Tetragonal CuAlTi2O6 from first principles

CuAlTi2O6 was built from AgAlTi2O6 (P4/mmm; itself made from PbTiO3 by substitution) by replacing Ag by Cu.

Structure relaxed by PBE in the program VASP. Relaxed separately: the machine-learned potential SevenNet-0.

Computing times, on virtual CPUs of a shared server
Method | k-points | One run
PBE (VASP) | 8×8×4 | 2.6 min on 1 CPU
SevenNet-0 | n/a | under 1 s on 1 CPU
One run is the wall time to compute the 10-atom cell from scratch, at fixed geometry with those k-points, plus any analysis of its bands, orbitals and charges, which differs between methods.

A machine-learned potential finds that this structure, once disturbed, distorts and gains at least 561 meV per atom. The density of states is a broadened average over interpolated bands, and can be 20% or more from the value at the Fermi level itself. The orbitals' densities at the program's own Fermi level add up to more than the PBE density of states. Two such values in three are over 10% too low, and some by half.

Property | Method and value
Formation energy (eV/atom) | PBE gives −1.885, SevenNet-0 gives −1.907
Volume per atom (Å³) | PBE gives 11.11, SevenNet-0 gives 11.09
Density of states at E_F (states/eV per atom) | PBE gives 0.07

It has no band gap in PBE, and the states at the Fermi level are mainly Cu d and O p.

At 0 K, SevenNet-0 finds it unstable, with imaginary vibration at the zone centre (down to 319i cm⁻¹).

{"space_group": "P4/mmm (No. 123)", "abc_angstrom": [3.833, 3.833, 7.564], "angles": [90, 90, 90], "sites": [["O", "4i", 0, 0.5, 0.2003], ["O", "1c", 0.5, 0.5, 0], ["O", "1d", 0.5, 0.5, 0.5], ["Al", "1a", 0, 0, 0], ["Ti", "2h", 0.5, 0.5, 0.2421], ["Cu", "1b", 0, 0, 0.5]]}